Relaxed structures: Cu4In

In Cu4In, every Cu atom was replaced by Ni, Pd or Au. Each began in the structure of Cu4In, and the atoms and the lattice relaxed within its symmetry.

Ni4In (P-6m2), held on the lattice of Cu4In, spin-polarized, relaxed in PBEsol:
{"group": "P-6m2", "cell": {"a": 2.783, "c": 20.479}, "sites": [["In", "2i", "2/3", "1/3", 0.1094], ["Ni", "1c", "1/3", "2/3", 0], ["Ni", "1f", "2/3", "1/3", 0.5], ["Ni", "2h", "1/3", "2/3", 0.2204], ["Ni", "2h", "1/3", "2/3", 0.407], ["Ni", "2i", "2/3", "1/3", 0.3141]]}
